Relaxed structures from a DFT study of Mo on Ti's site in Pb2ZrTiO6 (R3m)

They can include metastable forms and reference structures, such as a clean host or a free molecule. Learned potentials proposed many of the starting structures, and made any amorphous part.

A periodic cell (MoO36Pb12Ti5Zr6, charge +2), relaxed in r2SCAN:
60
Lattice="5.7339 -6.621 -4.7477 -2.867 8.2762 -4.7477 5.7339 6.621 4.7477" pbc="T T T"
O 4.192 2.424 -7.579
Mo 2.868 1.651 -6.262
O 5.732 -1.645 -5.312
O 4.239 0.866 -5.321
O 2.861 3.239 -5.323
O 1.432 5.795 -5.315
O 4.308 5.781 -5.301
O 7.157 5.785 -5.279
Pb 5.828 3.374 -4.784
Zr 5.769 0.024 -3.879
Zr 2.867 4.963 -3.907
Zr 8.608 5 -3.85
O 4.248 -0.913 -2.88
O 7.205 -0.927 -2.85
O 5.707 1.767 -2.861
O 1.328 4.139 -2.867
O 4.401 4.147 -2.865
O 7.098 4.082 -2.856
O 2.861 6.692 -2.858
O 1.516 9.03 -2.855
O 4.207 9.045 -2.853
O 8.606 6.761 -2.83
O 7.276 9.032 -2.825
Pb 5.742 -3.08 -2.517
Pb 0.196 6.54 -2.496
Pb 5.552 6.499 -2.492
Pb 2.865 1.633 -2.407
Pb 8.629 1.707 -2.431
Ti 2.859 -1.656 -1.5
Ti 8.62 -1.654 -1.484
Ti 0.008 3.311 -1.501
Ti 5.736 3.29 -1.494
Ti 2.878 8.31 -1.488
O 2.847 0.01 -0.571
O 8.606 0.002 -0.553
O 5.727 4.977 -0.564
O 1.43 7.454 -0.561
O 4.317 7.46 -0.564
O 7.239 7.481 -0.568
O 1.425 2.474 -0.548
O 4.301 2.481 -0.542
O 7.165 2.485 -0.538
O 10.051 2.47 -0.54
O 2.867 9.941 -0.541
O 4.305 12.418 -0.543
Pb 5.736 0.04 -0.058
Pb 2.881 4.932 -0.045
Pb 8.592 4.881 -0.034
Pb 5.647 9.962 -0.031
Zr 8.605 1.627 0.892
Zr 2.875 1.654 0.9
Zr 5.705 6.602 0.879
O 2.884 3.413 1.883
O 8.576 3.402 1.877
O 7.251 5.749 1.881
O 4.218 5.754 1.913
O 5.757 8.37 1.883
O 4.361 10.679 1.889
Pb 5.754 3.336 2.304
Pb 5.756 6.674 4.609

A periodic cell (MoO36Pb12Ti5Zr6, atomic moments summing to 1.8 μB), relaxed in r2SCAN:
60
Lattice="5.7339 -6.621 -4.7477 -2.867 8.2762 -4.7477 5.7339 6.621 4.7477" pbc="T T T"
O 4.198 2.56 -7.624
Mo 2.879 1.662 -6.303
O 4.316 0.821 -5.269
O 4.36 5.69 -5.276
O 7.206 5.843 -5.311
O 1.469 5.853 -5.298
O 5.582 -1.718 -5.211
O 2.72 3.298 -5.225
Pb 2.961 -1.617 -4.803
Pb 0.028 3.345 -4.781
Pb 5.789 3.371 -4.795
Zr 5.767 0.01 -3.881
Zr 2.878 4.958 -3.877
Zr 8.627 4.982 -3.874
O 5.735 1.764 -2.87
O 6.983 4.205 -2.852
O 2.893 6.718 -2.859
O 8.612 6.714 -2.853
O 7.129 -1 -2.793
O 4.136 -0.773 -2.832
O 4.282 4 -2.818
O 1.245 4.206 -2.824
O 1.427 8.939 -2.827
O 7.152 8.971 -2.801
O 4.139 9.153 -2.832
Pb 5.837 -3.183 -2.486
Pb 3.042 1.674 -2.478
Pb 8.78 1.682 -2.48
Pb 0.184 6.707 -2.5
Pb 5.776 6.579 -2.428
Ti 2.889 -1.655 -1.5
Ti 8.633 -1.637 -1.485
Ti 0.032 3.333 -1.493
Ti 5.78 3.302 -1.496
Ti 2.905 8.299 -1.49
O 4.349 2.361 -0.569
O 1.437 2.505 -0.551
O 2.738 -0.038 -0.52
O 8.483 -0.027 -0.505
O 10.081 2.344 -0.542
O 7.183 2.545 -0.538
O 5.561 4.927 -0.512
O 1.472 7.33 -0.548
O 7.166 7.284 -0.468
O 4.297 7.493 -0.534
O 2.728 9.897 -0.503
O 4.372 12.259 -0.526
Pb 0.113 0.136 -0.152
Pb 2.947 5.015 -0.05
Pb 5.79 0.011 -0.042
Zr 2.906 1.685 0.864
Zr 8.618 1.662 0.877
Zr 5.774 6.619 0.886
O 2.947 3.426 1.877
O 8.669 3.411 1.882
O 4.108 5.865 1.904
O 5.717 8.365 1.913
O 7.116 5.608 1.995
O 4.263 10.604 1.955
Pb 5.825 3.361 2.293

A periodic cell (MoO36Pb12Ti5Zr6, charge -2), relaxed in r2SCAN:
60
Lattice="5.7339 -6.621 -4.7477 -2.867 8.2762 -4.7477 5.7339 6.621 4.7477" pbc="T T T"
O 4.336 2.283 -7.579
O 1.573 2.597 -7.595
Mo 2.877 1.647 -6.322
O 5.964 -1.68 -5.264
O 7.062 5.626 -5.262
O 4.206 5.938 -5.305
O 4.254 0.615 -5.185
O 3.071 3.308 -5.245
O 1.321 5.619 -5.233
Pb 5.749 3.317 -4.808
Zr 5.704 -0.003 -3.886
Zr 2.871 4.944 -3.911
Zr 8.608 4.985 -3.901
O 7.387 -0.707 -2.866
O 7.216 3.911 -2.853
O -1.22 4.23 -2.859
O 4.324 8.867 -2.863
O 1.632 9.231 -2.857
O 4.373 -1.076 -2.778
O 1.618 -0.735 -2.823
O 5.614 1.751 -2.841
O 1.487 3.905 -2.834
O 4.528 4.299 -2.834
O 2.706 6.703 -2.848
O 8.492 6.672 -2.779
Pb 5.72 -3.227 -2.475
Pb 2.805 1.649 -2.467
Pb 8.505 1.689 -2.463
Pb 5.661 6.627 -2.468
Pb 0.023 6.599 -2.424
Ti -0.005 3.321 -1.552
Ti 2.867 -1.652 -1.512
Ti 8.622 -1.652 -1.522
Ti 5.716 3.314 -1.526
Ti 2.866 8.284 -1.528
O 1.348 2.269 -0.555
O 3.052 0.001 -0.524
O 8.79 -0.013 -0.541
O 7.086 2.313 -0.547
O 4.232 2.631 -0.545
O 10 2.568 -0.533
O 5.969 4.948 -0.523
O 4.213 7.269 -0.537
O 7.127 7.53 -0.465
O 1.372 7.592 -0.537
O 3.08 9.922 -0.535
O 4.223 12.53 -0.526
Pb 5.735 0.018 -0.068
Pb 2.842 4.989 -0.063
Pb 8.559 5.021 -0.073
Pb 5.726 9.988 -0.094
Zr 5.74 6.63 0.84
Zr 2.869 1.653 0.851
Zr 8.619 1.675 0.853
O 2.677 3.4 1.882
O 8.43 3.403 1.916
O 4.349 5.55 1.922
O 5.609 8.335 1.918
Pb 5.739 3.349 2.293
Pb 5.686 6.796 4.554

A periodic cell (MoO36Pb12Ti5Zr6, charge -2, atomic moments summing to 3.6 μB), relaxed in r2SCAN:
60
Lattice="5.7339 -6.621 -4.7477 -2.867 8.2762 -4.7477 5.7339 6.621 4.7477" pbc="T T T"
O 1.583 2.636 -7.65
O 4.373 2.272 -7.646
Mo 2.869 1.653 -6.344
O 5.916 -1.688 -5.278
O 7.068 5.594 -5.28
O 1.31 5.655 -5.261
O 4.208 5.969 -5.257
O 4.25 0.593 -5.217
O 3.059 3.385 -5.215
Pb 2.887 -1.571 -4.824
Pb 0.037 3.319 -4.825
Pb 5.701 3.337 -4.833
Zr 5.74 0.02 -3.885
Zr 2.881 4.968 -3.897
Zr 8.588 4.964 -3.907
O 7.342 -0.737 -2.851
O -1.244 4.229 -2.871
O 4.336 8.861 -2.859
O 1.611 9.219 -2.859
O 4.333 -1.084 -2.837
O 1.612 -0.719 -2.839
O 5.529 1.745 -2.844
O 1.443 3.921 -2.832
O 7.203 3.883 -2.849
O 4.486 4.282 -2.836
O 8.414 6.634 -2.846
O 2.656 6.721 -2.847
Pb 2.894 1.703 -2.486
Pb 8.597 1.689 -2.473
Pb 5.773 -3.247 -2.439
Pb 0.025 6.643 -2.437
Pb 5.703 6.643 -2.443
Ti 2.861 -1.65 -1.509
Ti 8.617 -1.63 -1.526
Ti -0.008 3.328 -1.524
Ti 5.753 3.333 -1.531
Ti 2.868 8.291 -1.531
O 3.032 0.002 -0.569
O 8.792 0.015 -0.562
O 1.308 2.289 -0.558
O 4.202 2.614 -0.553
O 9.946 2.643 -0.554
O 3.065 9.919 -0.551
O 4.214 12.56 -0.556
O 7.067 2.292 -0.535
O 5.902 4.943 -0.521
O 4.188 7.238 -0.528
O 1.358 7.563 -0.52
O 7.001 7.584 -0.476
Pb 5.762 0.026 -0.074
Pb 0.017 0.087 -0.135
Pb 2.894 5.024 -0.07
Zr 2.898 1.681 0.842
Zr 8.587 1.685 0.847
Zr 5.742 6.636 0.853
O 2.664 3.397 1.899
O 8.389 3.409 1.903
O 4.338 5.544 1.91
O 5.507 8.348 1.927
Pb 5.73 3.348 2.278

A periodic cell (MoO36Pb12Ti5Zr6, charge -4), relaxed in r2SCAN:
60
Lattice="5.7339 -6.621 -4.7477 -2.867 8.2762 -4.7477 5.7339 6.621 4.7477" pbc="T T T"
O 1.637 2.498 -7.58
O 4.432 2.522 -7.366
Mo 3.055 1.698 -6.077
O 4.267 0.171 -5.44
O 2.68 3.619 -5.421
O 5.994 -1.711 -5.277
O 7.28 5.916 -5.317
O 1.45 5.942 -5.244
O 4.369 5.878 -5.181
Pb 5.451 3.134 -5.053
Zr 5.751 -0.037 -3.922
Zr 8.481 4.932 -3.88
Zr 2.851 5.077 -3.91
Pb 2.997 1.793 -3.044
O 4.166 -0.852 -2.859
O 1.394 4.006 -2.89
O 4.308 4.005 -2.867
O 8.698 6.756 -2.931
O 7.227 -0.84 -2.787
O 5.694 1.691 -2.772
O 4.328 8.993 -2.825
O 1.646 9.152 -2.848
O 2.86 6.72 -2.733
O 7.152 4.143 -2.637
Pb -0.186 6.408 -2.587
Pb 5.582 -3.317 -2.533
Pb 8.628 1.602 -2.391
Pb 5.682 6.64 -2.346
Ti 8.572 -1.678 -1.533
Ti 2.878 -1.567 -1.502
Ti 0.095 3.273 -1.481
Ti 5.683 3.264 -1.535
Ti 2.8 8.282 -1.503
O 8.67 0.06 -0.561
O 7.117 2.398 -0.465
O 10.002 2.55 -0.549
O 5.566 4.958 -0.538
O 7.148 7.219 -0.488
O 4.292 7.443 -0.531
O 1.387 7.592 -0.463
O 2.993 9.964 -0.521
O 4.36 12.34 -0.508
O 2.768 -0.076 -0.366
O 1.332 2.438 -0.375
O 4.353 2.506 -0.427
Pb 2.951 4.901 -0.059
Pb 8.492 4.976 -0.128
Pb 5.623 10.064 -0.091
Pb 5.813 0.19 -0.047
Pb 2.889 14.833 -0.035
Zr 2.87 1.64 0.812
Zr 8.678 1.646 0.898
Zr 5.715 6.647 0.898
O 2.905 3.452 1.915
O 4.16 5.805 1.887
O 5.628 8.386 1.911
O 4.42 10.86 1.913
O 8.692 3.342 2.006
O 7.146 5.635 1.956
Pb 5.761 3.339 2.334

A periodic cell (MoO36Pb12Ti5Zr6, charge -3, atomic moments summing to 1.1 μB), relaxed in r2SCAN:
60
Lattice="5.7339 -6.621 -4.7477 -2.867 8.2762 -4.7477 5.7339 6.621 4.7477" pbc="T T T"
O 1.614 2.554 -7.663
O 4.412 2.485 -7.45
Mo 2.927 1.673 -6.286
O 4.255 0.326 -5.346
O 2.623 3.507 -5.306
O 7.342 5.92 -5.301
O 5.909 -1.724 -5.226
O 4.355 5.8 -5.22
O 1.491 5.966 -5.226
Pb 5.413 3.159 -4.984
Pb 2.891 -1.572 -4.82
Zr 5.762 -0.021 -3.886
Zr 8.502 4.896 -3.891
Zr 2.812 5.005 -3.879
O 4.23 -0.89 -2.854
O 4.342 4.037 -2.908
O 8.704 6.711 -2.937
O 1.674 9.191 -2.896
O 7.278 -0.814 -2.817
O 5.679 1.711 -2.802
O 1.381 4.051 -2.799
O -1.301 4.233 -2.824
O 2.94 6.734 -2.787
O 4.352 8.974 -2.792
O 2.989 -3.254 -2.728
O 7.131 4.113 -2.67
Pb 5.483 -3.349 -2.467
Pb 3.017 1.778 -2.463
Pb -0.244 6.415 -2.542
Pb 8.728 1.492 -2.447
Pb 5.567 6.677 -2.391
Ti 8.556 -1.707 -1.533
Ti 2.849 -1.617 -1.47
Ti 0.043 3.293 -1.466
Ti 5.783 3.311 -1.542
Ti 2.795 8.28 -1.515
O 4.24 2.512 -0.594
O 2.939 0.038 -0.535
O 8.733 0.056 -0.52
O 1.414 2.427 -0.521
O 10 2.567 -0.548
O 5.586 4.941 -0.501
O 4.269 7.436 -0.507
O 7.113 7.381 -0.509
O 1.385 7.582 -0.505
O 3.029 9.971 -0.538
O 4.386 12.43 -0.471
O 7.057 2.429 -0.426
Pb 11.301 -0.145 -0.142
Pb 5.715 0.042 -0.062
Pb 2.942 4.939 -0.052
Pb 5.665 9.887 -0.059
Zr 2.867 1.652 0.837
Zr 8.589 1.675 0.862
Zr 5.775 6.619 0.866
O 3.032 3.441 1.855
O 7.22 5.699 1.945
O 4.194 5.86 1.92
O 5.619 8.385 1.898
Pb 5.679 3.294 2.301

A periodic cell (MoO36Pb12Ti5Zr6, charge -1, atomic moments summing to 2.7 μB), relaxed in r2SCAN:
60
Lattice="5.7339 -6.621 -4.7477 -2.867 8.2762 -4.7477 5.7339 6.621 4.7477" pbc="T T T"
O 4.183 2.593 -7.642
Mo 2.858 1.654 -6.333
O 4.395 5.668 -5.263
O 1.499 5.943 -5.278
O 7.245 5.907 -5.315
O 5.557 -1.726 -5.212
O 4.468 0.889 -5.247
O 2.704 3.372 -5.177
Pb 2.932 -1.597 -4.805
Pb 0.048 3.298 -4.79
Pb 5.688 3.316 -4.793
Zr 5.755 0.014 -3.858
Zr 2.85 4.96 -3.862
Zr 8.609 4.95 -3.895
O 3.025 -3.182 -2.873
O 6.974 4.239 -2.853
O 3.067 6.742 -2.857
O 8.74 6.657 -2.877
O 7.139 -1.063 -2.809
O 4.12 -0.715 -2.828
O 5.857 1.761 -2.843
O 4.284 3.97 -2.814
O 1.243 4.241 -2.801
O 1.405 8.873 -2.843
O 7.091 8.968 -2.823
O 4.106 9.236 -2.841
Pb 2.959 1.685 -2.477
Pb 8.728 1.68 -2.48
Pb 5.77 -3.251 -2.442
Pb 5.715 6.585 -2.446
Pb 0.028 6.704 -2.44
Ti 2.869 -1.655 -1.503
Ti 8.617 -1.646 -1.486
Ti 0.016 3.327 -1.493
Ti 5.772 3.314 -1.504
Ti 2.885 8.278 -1.495
O 4.382 2.325 -0.571
O 10.107 2.308 -0.552
O 1.48 2.558 -0.554
O 2.684 -0.024 -0.541
O 8.44 -0.021 -0.512
O 7.225 2.623 -0.55
O 5.541 4.938 -0.519
O 1.542 7.264 -0.537
O 4.345 7.565 -0.535
O 2.683 9.896 -0.537
O 4.399 12.226 -0.544
O 7.191 7.263 -0.441
Pb 0.067 0.083 -0.133
Pb 5.763 -0.007 -0.041
Pb 2.894 5.01 -0.03
Zr 2.902 1.677 0.852
Zr 8.596 1.674 0.869
Zr 5.765 6.614 0.877
O 3.032 3.403 1.893
O 4.09 5.905 1.904
O 5.817 8.36 1.917
O 4.264 10.549 1.936
O 7.109 5.578 1.977
Pb 5.781 3.33 2.284

A periodic cell (MoO36Pb12Ti5Zr6, charge +1, atomic moments summing to 0.9 μB), relaxed in r2SCAN:
60
Lattice="5.7339 -6.621 -4.7477 -2.867 8.2762 -4.7477 5.7339 6.621 4.7477" pbc="T T T"
O 4.199 2.441 -7.609
Mo 2.843 1.64 -6.282
O 5.73 -1.665 -5.298
O 4.413 0.909 -5.313
O 2.987 3.337 -5.291
O 1.451 5.841 -5.298
O 4.322 5.815 -5.274
O 7.181 5.819 -5.299
Pb 5.689 3.312 -4.797
Zr 5.726 0.025 -3.866
Zr 2.816 4.922 -3.902
Zr 8.571 4.988 -3.871
O 4.206 -0.851 -2.863
O 2.986 6.701 -2.868
O 4.188 9.108 -2.868
O 7.202 -0.937 -2.849
O 5.759 1.775 -2.839
O 1.33 4.125 -2.837
O 7.117 4.083 -2.844
O 4.429 4.183 -2.846
O 8.694 6.726 -2.848
O 1.49 8.981 -2.843
O 7.27 9.085 -2.827
Pb 5.815 -3.188 -2.475
Pb 5.5 6.458 -2.545
Pb 2.762 1.558 -2.45
Pb 8.558 1.76 -2.443
Pb 0.04 6.611 -2.442
Ti 2.872 -1.673 -1.506
Ti 8.61 -1.635 -1.488
Ti -0.002 3.31 -1.503
Ti 5.719 3.291 -1.49
Ti 2.868 8.289 -1.498
O 2.809 0.014 -0.579
O 10.045 2.457 -0.559
O 5.763 4.992 -0.567
O 4.365 7.502 -0.578
O 2.894 9.935 -0.558
O 4.321 12.391 -0.561
O 8.578 0.008 -0.545
O 1.419 2.476 -0.546
O 4.321 2.49 -0.52
O 7.189 2.525 -0.542
O 1.505 7.389 -0.543
O 7.315 7.482 -0.505
Pb 5.759 -0.022 -0.048
Pb 2.788 4.94 -0.034
Pb 8.555 4.892 -0.045
Pb 5.616 9.933 -0.042
Zr 8.609 1.64 0.885
Zr 2.891 1.65 0.873
Zr 5.666 6.585 0.867
O 2.843 3.39 1.901
O 8.582 3.432 1.871
O 4.196 5.749 1.899
O 7.239 5.77 1.88
O 5.799 8.357 1.873
O 4.355 10.644 1.868
Pb 5.762 3.307 2.307
Pb 5.755 6.664 4.615

A periodic cell (MoO78Pb26Ti12Zr13, charge +2), relaxed in r2SCAN:
130
Lattice="11.4679 -3.3105 4.7477 8.6009 1.6552 -9.4954 2.867 8.2762 9.4954" pbc="T T T"
O 9.926 2.417 -7.608
Mo 8.603 1.651 -6.285
O 8.606 3.236 -5.351
O 12.889 0.822 -5.331
O 15.776 0.82 -5.316
O 7.233 0.864 -5.347
O 9.977 0.866 -5.35
Pb 11.552 3.353 -4.772
Zr 11.506 -0.017 -3.865
Zr 17.202 -0.002 -3.863
Zr 8.604 4.997 -3.863
O 12.989 -0.9 -2.866
O 15.68 -0.875 -2.878
O 18.748 -0.889 -2.854
O 11.475 1.748 -2.887
O 5.732 1.754 -2.893
O 17.196 1.75 -2.877
O 7.083 4.092 -2.89
O 10.122 4.085 -2.891
O 12.827 4.09 -2.877
Pb 8.604 1.657 -2.427
Pb 14.339 1.664 -2.437
Pb 11.473 6.627 -2.436
Ti 14.345 -1.651 -1.493
Ti 5.739 3.297 -1.513
Ti 11.459 3.31 -1.508
Ti 17.2 3.303 -1.497
O 2.838 0.002 -0.565
O 8.605 0.011 -0.58
O 14.348 -0.003 -0.562
O 4.289 2.478 -0.577
O 7.163 2.473 -0.575
O 10.028 2.487 -0.57
O 12.898 2.484 -0.574
O 15.775 2.47 -0.565
O 18.648 2.46 -0.584
O 11.463 4.971 -0.571
O 17.215 4.962 -0.573
O 10.047 7.464 -0.566
O 12.887 7.461 -0.562
Pb 5.741 0.003 -0.042
Pb 11.456 0.004 -0.036
Pb 17.127 0.047 -0.028
Pb 8.607 4.96 -0.045
Pb 14.324 4.976 -0.04
Zr 2.876 1.65 0.879
Zr 8.597 1.656 0.884
Zr 14.313 1.671 0.882
Zr 11.464 6.623 0.879
O 11.467 -1.562 1.881
O 4.39 0.78 1.874
O 7.079 0.762 1.878
O 10.114 0.773 1.881
O 12.809 0.781 1.884
O 15.847 0.781 1.867
O 2.875 3.403 1.869
O 8.586 3.418 1.877
O 14.341 3.425 1.876
O 20.08 3.409 1.883
O 9.949 5.739 1.869
O 12.978 5.738 1.868
O 18.733 5.742 1.88
O 7.264 5.791 1.872
O 15.666 5.795 1.869
O 11.468 8.403 1.897
Pb 8.42 8.163 2.235
Pb 14.527 8.179 2.237
Pb 8.621 -1.652 2.313
Pb 14.326 -1.647 2.309
Pb 5.729 3.299 2.314
Pb 11.465 3.318 2.301
Pb 17.21 3.303 2.308
Ti 5.745 0.001 3.249
Ti 11.467 -0.001 3.246
Ti 8.603 4.964 3.244
Ti 14.329 4.968 3.243
Ti 20.075 4.973 3.255
O 10.041 -0.851 4.182
O 12.889 -0.849 4.185
O 5.732 1.652 4.185
O 11.463 1.651 4.18
O 17.198 1.65 4.167
O 4.294 4.125 4.186
O 7.159 4.148 4.17
O 10.033 4.149 4.184
O 18.639 4.142 4.182
O 12.895 4.151 4.18
O 15.772 4.152 4.169
O 8.61 6.641 4.16
O 14.322 6.642 4.157
O 20.085 6.623 4.188
Pb 8.599 1.643 4.713
Pb 14.332 1.628 4.703
Pb 5.708 6.614 4.714
Pb 11.471 6.555 4.716
Pb 17.232 6.608 4.702
Zr 5.76 3.324 5.634
Zr 11.468 3.316 5.609
Zr 17.173 3.292 5.602
Zr 8.569 8.26 5.631
O 7.274 2.438 6.627
O 9.984 2.387 6.625
O 12.952 2.382 6.621
O 15.663 2.432 6.623
O 5.735 5.071 6.632
O 11.469 5.066 6.615
O 17.257 5.051 6.618
O 4.377 7.397 6.628
O 7.079 7.402 6.634
O 10.12 7.404 6.6
O 12.818 7.406 6.598
Pb 11.472 0.19 6.994
Pb 8.6 4.978 7.062
Pb 14.339 4.973 7.057
Ti 14.34 1.648 7.995
Ti 5.725 6.621 8.004
Ti 11.473 6.637 7.982
O 12.891 0.803 8.908
O 14.325 3.306 8.917
O 7.163 5.796 8.929
O 10.036 5.803 8.917
O 12.907 5.799 8.907
O 15.777 5.777 8.912
O 18.66 5.792 8.91
Pb 11.494 3.331 9.457
Zr 8.632 4.95 10.354
Zr 14.337 4.97 10.363
O 12.821 4.096 11.376
O 8.556 6.707 11.372
Pb 14.346 4.985 14.099

A periodic cell (MoO78Pb26Ti12Zr13, atomic moments summing to 1.8 μB), relaxed in r2SCAN:
130
Lattice="11.4679 -3.3105 4.7477 8.6009 1.6552 -9.4954 2.867 8.2762 9.4954" pbc="T T T"
O 9.905 2.499 -7.62
Mo 8.567 1.654 -6.304
O 12.887 0.75 -5.297
O 10 0.785 -5.292
O 15.746 0.845 -5.299
O 8.445 3.3 -5.263
O 7.087 0.693 -5.233
Pb 11.462 3.324 -4.762
Zr 11.427 -0.015 -3.861
Zr 17.161 -0.017 -3.86
Zr 8.557 4.95 -3.86
O 15.591 -0.845 -2.861
O 11.451 1.739 -2.867
O 17.187 1.727 -2.851
O 10.032 4.014 -2.854
O 12.73 4.124 -2.864
O 12.892 -0.954 -2.844
O 18.608 -0.979 -2.838
O 5.705 1.743 -2.839
O 6.989 4.139 -2.841
Pb 14.315 1.62 -2.416
Pb 8.609 1.655 -2.421
Pb 11.415 6.625 -2.42
Ti 14.292 -1.672 -1.48
Ti 5.702 3.293 -1.485
Ti 11.427 3.294 -1.485
Ti 17.153 3.29 -1.48
O 14.24 -0.014 -0.557
O 4.277 2.414 -0.559
O 10.008 2.405 -0.563
O 15.742 2.422 -0.552
O 7.147 2.51 -0.551
O 12.877 2.505 -0.563
O 18.615 2.518 -0.555
O 17.108 4.948 -0.554
O 12.862 7.385 -0.554
O 10.008 7.459 -0.565
O 2.732 -0.024 -0.544
O 8.493 -0.02 -0.543
O 11.36 4.938 -0.546
Pb 5.713 -0.032 -0.014
Pb 11.423 -0.028 -0.015
Pb 17.176 -0.026 -0.01
Pb 14.274 4.948 -0.011
Pb 8.549 4.953 -0.011
Zr 8.561 1.636 0.897
Zr 14.289 1.635 0.895
Zr 2.851 1.664 0.885
Zr 11.417 6.605 0.888
Zr 17.16 6.589 0.897
O 11.436 -1.587 1.898
O 4.303 0.69 1.897
O 10.037 0.707 1.9
O 15.768 0.717 1.901
O 6.999 0.803 1.893
O 12.734 0.793 1.886
O 2.878 3.408 1.89
O 8.603 3.391 1.885
O 14.332 3.393 1.883
O 20.066 3.393 1.893
O 7.152 5.657 1.902
O 12.882 5.657 1.898
O 18.631 5.663 1.905
O 9.851 5.787 1.906
O 15.579 5.794 1.89
O 11.434 8.354 1.886
Pb 8.602 -1.687 2.328
Pb 14.343 -1.673 2.318
Pb 5.713 3.314 2.334
Pb 11.438 3.308 2.327
Pb 17.168 3.264 2.333
Pb 14.412 8.281 2.308
Pb 8.563 8.245 2.358
Ti 5.709 -0.009 3.268
Ti 11.432 -0.013 3.262
Ti 8.554 4.945 3.271
Ti 20.016 4.945 3.27
Ti 14.29 4.96 3.265
O 10.014 -0.909 4.196
O 12.866 -0.833 4.187
O 5.622 1.628 4.203
O 11.376 1.626 4.198
O 17.093 1.637 4.206
O 7.135 4.043 4.184
O 10.001 4.142 4.192
O 12.877 4.064 4.194
O 15.737 4.149 4.187
O 18.607 4.068 4.204
O 4.274 4.152 4.193
O 8.44 6.568 4.228
O 14.238 6.592 4.203
O 19.96 6.6 4.194
Pb 11.507 -3.28 4.64
Pb 8.571 1.645 4.736
Pb 14.293 1.673 4.725
Pb 5.718 6.626 4.739
Pb 17.171 6.606 4.737
Pb 11.435 6.668 4.734
Zr 5.7 3.3 5.649
Zr 11.423 3.322 5.637
Zr 17.152 3.299 5.645
Zr 8.57 8.262 5.655
O 12.883 2.342 6.641
O 7.184 2.368 6.64
O 9.888 2.437 6.633
O 15.586 2.482 6.638
O 5.752 5.049 6.641
O 17.192 5.047 6.647
O 12.724 7.433 6.646
O 11.466 5.043 6.659
O 4.275 7.314 6.663
O 10.012 7.295 6.682
O 6.966 7.447 6.654
Pb 11.471 0.106 7.056
Pb 8.57 4.971 7.084
Pb 14.305 4.986 7.076
Ti 14.306 1.651 8.013
Ti 5.691 6.605 8.011
Ti 11.417 6.607 8.017
O 12.878 0.772 8.941
O 14.23 3.298 8.938
O 15.73 5.741 8.95
O 7.146 5.823 8.944
O 12.877 5.816 8.943
O 10.011 5.725 8.969
O 18.576 5.796 8.96
Pb 11.415 3.3 9.484
Zr 14.288 4.943 10.383
O 12.725 4.126 11.392
O 8.57 6.692 11.391

A periodic cell (MoO78Pb26Ti12Zr13, charge -1, atomic moments summing to 2.7 μB), relaxed in r2SCAN:
130
Lattice="11.4679 -3.3105 4.7477 8.6009 1.6552 -9.4954 2.867 8.2762 9.4954" pbc="T T T"
O 9.883 2.551 -7.634
Mo 8.554 1.641 -6.339
O 12.958 0.693 -5.282
O 7.098 0.655 -5.235
O 10.136 0.875 -5.237
O 8.426 3.4 -5.243
Pb 11.378 3.254 -4.77
Zr 11.421 -0.011 -3.853
Zr 17.139 -0.002 -3.883
Zr 8.561 4.945 -3.848
O 18.559 -0.978 -2.874
O 15.562 -0.778 -2.863
O 17.266 1.747 -2.851
O 12.71 4.169 -2.852
O 12.883 -1.03 -2.85
O 5.796 1.739 -2.842
O 11.572 1.734 -2.837
O 10.021 3.968 -2.846
O 6.962 4.201 -2.84
Pb 8.571 1.632 -2.431
Pb 14.308 1.638 -2.431
Pb 11.432 6.616 -2.435
Ti 14.283 -1.667 -1.491
Ti 5.698 3.297 -1.487
Ti 11.439 3.287 -1.485
Ti 17.157 3.294 -1.488
O 2.699 -0.017 -0.561
O 8.439 -0.017 -0.565
O 14.176 -0.008 -0.564
O 4.316 2.372 -0.556
O 10.042 2.363 -0.566
O 15.772 2.382 -0.561
O 7.183 2.56 -0.565
O 11.321 4.934 -0.552
O 17.032 4.962 -0.565
O 12.905 7.333 -0.559
O 10.043 7.526 -0.559
O 12.918 2.572 -0.541
O 18.635 2.615 -0.532
Pb 5.702 -0.026 -0.02
Pb 11.435 -0.026 -0.018
Pb 17.223 -0.04 -0.027
Pb 8.551 4.938 -0.019
Pb 14.289 4.927 -0.026
Zr 8.566 1.629 0.888
Zr 14.304 1.626 0.89
Zr 2.844 1.664 0.878
Zr 11.424 6.58 0.876
Zr 17.149 6.599 0.891
O 11.546 -1.575 1.885
O 4.28 0.645 1.893
O 10.016 0.652 1.888
O 15.751 0.654 1.895
O 6.971 0.873 1.875
O 12.712 0.868 1.883
O 2.927 3.405 1.895
O 8.658 3.381 1.883
O 14.423 3.382 1.883
O 20.147 3.418 1.897
O 7.139 5.607 1.887
O 12.882 5.599 1.893
O 18.607 5.622 1.886
O 9.835 5.816 1.893
O 15.576 5.823 1.897
O 11.549 8.3 1.878
Pb 8.557 -1.695 2.308
Pb 14.313 -1.666 2.311
Pb 5.716 3.305 2.319
Pb 11.45 3.294 2.323
Pb 17.159 3.282 2.321
Pb 14.296 8.275 2.348
Pb 8.551 8.271 2.35
Ti 5.688 -0.011 3.257
Ti 11.429 -0.017 3.265
Ti 8.56 4.947 3.261
Ti 20.021 4.94 3.258
Ti 14.296 4.952 3.26
O 10.056 -0.951 4.186
O 12.912 -0.762 4.179
O 7.187 -0.736 4.175
O 5.579 1.631 4.192
O 11.327 1.633 4.194
O 17.05 1.635 4.2
O 7.171 4.004 4.182
O 12.908 4.014 4.183
O 18.638 4.032 4.195
O 4.307 4.217 4.191
O 10.031 4.196 4.191
O 15.771 4.189 4.194
O 8.408 6.571 4.214
O 14.219 6.577 4.21
O 19.908 6.61 4.178
Pb 8.554 1.664 4.722
Pb 14.288 1.672 4.73
Pb 5.692 6.614 4.722
Pb 17.148 6.612 4.724
Pb 11.405 6.678 4.732
Zr 5.672 3.29 5.632
Zr 11.424 3.307 5.641
Zr 17.161 3.297 5.641
Zr 8.556 8.262 5.646
O 7.147 2.327 6.629
O 12.886 2.331 6.636
O 9.847 2.522 6.637
O 15.58 2.524 6.636
O 5.807 5.042 6.632
O 17.284 5.042 6.646
O 11.537 5.052 6.64
O 4.254 7.262 6.649
O 6.939 7.492 6.64
O 9.998 7.257 6.656
O 12.712 7.479 6.654
Pb 11.423 -0.001 7.1
Pb 8.533 4.94 7.069
Pb 14.293 4.971 7.062
Ti 14.294 1.646 8.012
Ti 5.689 6.61 8.009
Ti 11.414 6.591 8.013
O 14.195 3.302 8.941
O 10.038 5.68 8.95
O 15.769 5.696 8.948
O 7.169 5.869 8.941
O 12.901 5.869 8.948
O 12.902 0.774 8.957
O 18.611 5.852 8.952
Pb 11.417 3.278 9.47
Zr 14.288 4.946 10.379
O 12.709 4.192 11.393
O 8.681 6.7 11.377
Pb 14.312 4.955 14.155
